Hexagonal Rb3Mn2CoF9 from first principles

The starting structure is that of RbCoF3 (P63/mmc), with the Co on one of its sites replaced by Mn.

VASP relaxed the atoms and the lattice in PBE+U, with PBE PAW potentials (F, Mn_pv, Co, Rb_sv), a 520 eV cutoff, Gaussian smearing of 0.05 eV, U = 3.9 eV on Mn d, U = 3.32 eV on Co d and 4×4×2 k-points along the computed cell's own vectors. The spins are collinear and spin–orbit coupling is left out, so no moment has an orbital part. An atom's moment is the part within a sphere round it, so the atoms' moments needn't add up to the cell's. In a test, such moments on V to Ni lay typically 0.2 to 0.4 μB from measured ordered moments. In a test, a search of spin orders like the one below ended with antiparallel spins for three in four known antiferromagnets, and with parallel ones for seven in eight ferromagnets.

Computing times, on virtual CPUs of a shared Intel Xeon server
Method | k-points | Work | Runs | Total CPU time
PBE+U (VASP) | 4×4×2 | 1 cell of 30 atoms, relaxed | 11 | 25 h
A total includes any relaxation, mostly from another method's geometry, and further runs for band edges, spin states, other properties or references, whose cells and meshes can differ.

The PBE+U formation energy is against the pure elements, each relaxed by the same method but with no U on Mn or Co. It includes the fitted corrections of Wang et al. (2021) that the Materials Project uses: −0.462 eV for each F, −1.668 eV for each Mn and −1.638 eV for each Co. In a test on known compounds, such values lay typically 0.05 eV per atom from measured enthalpies, and over 0.18 in one case of ten. It doesn't show whether the crystal is stable against other compounds.

The crystal is hexagonal (P63/mmc). Its 30-atom cell in fractional coordinates:
a, b, c = 6.103, 6.103, 14.982 Å; α, β, γ = 90°, 90°, 120°
F 0.5148 0.4842 0.2497
F 0.4844 0.9689 0.7497
F 0.1616 0.8374 0.9209
F 0.8376 0.1614 0.4209
F 0.3236 0.1614 0.0784
F 0.6757 0.8374 0.9209
F 0.6757 0.8374 0.5784
F 0.1616 0.8374 0.5784
F 0.8376 0.6754 0.4209
F 0.4844 0.5146 0.7497
F 0.8376 0.6754 0.0784
F 0.1616 0.3233 0.9209
F 0.9692 0.4842 0.2497
F 0.0301 0.5146 0.7497
F 0.3236 0.1614 0.4209
F 0.5148 0.0299 0.2497
F 0.8376 0.1614 0.0784
F 0.1616 0.3233 0.5784
Mn 0.6663 0.3327 0.1513
Mn 0.3329 0.6661 0.6513
Mn 0.3329 0.6661 0.848
Mn 0.6663 0.3327 0.348
Co 0.9996 0.9994 0.4997
Co 0.9996 0.9994 0.9997
Rb 0.9996 0.9994 0.2497
Rb 0.3329 0.6661 0.4019
Rb 0.6663 0.3327 0.9019
Rb 0.3329 0.6661 0.0975
Rb 0.6663 0.3327 0.5975
Rb 0.9996 0.9994 0.7497

Spin moments in μB, in the same order of atoms:
PBE+U: 0.00 0.00 0.00 0.00 0.00 0.00 0.00 0.00 0.00 0.00 0.00 0.00 0.00 0.00 0.00 0.00 0.00 0.00 4.65 −4.65 4.65 −4.65 2.77 −2.77 0.00 0.00 0.00 0.00 0.00 0.00

Net spin moment of the 30-atom cell: PBE+U gives 0.00 μB
Formation energy: PBE+U gives −2.892 eV/atom
Volume: PBE+U gives 16.11 Å³ per atom

In PBE+U the state given has antiparallel spins that cancel, and a gap at the computed k-points. Its spins started with sizes of 5 μB on Mn and 4 μB on Co. The crystal was first relaxed from a start with parallel spins, and two other patterns of signs were then tried at that geometry. The lower lay 30 meV per atom of Co or Mn below the first state, so it was relaxed in its turn and was taken further. The first had parallel spins, with a net moment of 26.00 μB for this cell. An order that wasn't tried may lie lower. While the symmetry was kept, the lowest of these states had partly filled d levels and no gap. So it was relaxed again with no symmetry, which lets the d orbitals fill otherwise. That lowered it by 60 meV per atom, and gave the structure and values here. The orders weren't compared again. Any distortions of under 0.02 Å were then averaged out.